Relaxed structures: AgCuIn2Se4

Superlattices of AgCuIn2Se4 and AgCuIn2S4 were built with (001) interfaces. Each has n planes of Se and then n of S, and n was varied. Each stands free: its atoms and lattice relaxed, so the two kinds of layer share one in-plane lattice. The two pure crystals are given unstrained, in the same structure.

AgCuIn2S4 (I-4), relaxed in PBE (Quantum ESPRESSO):
{"group": "I-4", "cell": {"a": 5.718, "c": 11.47}, "sites": [["Ag", "2c", 0, 0.5, 0.25], ["Cu", "2a", 0, 0, 0], ["In", "2b", 0, 0, 0.5], ["In", "2d", 0, 0.5, 0.75], ["S", "8g", 0.2323, 0.7605, 0.8829]]}
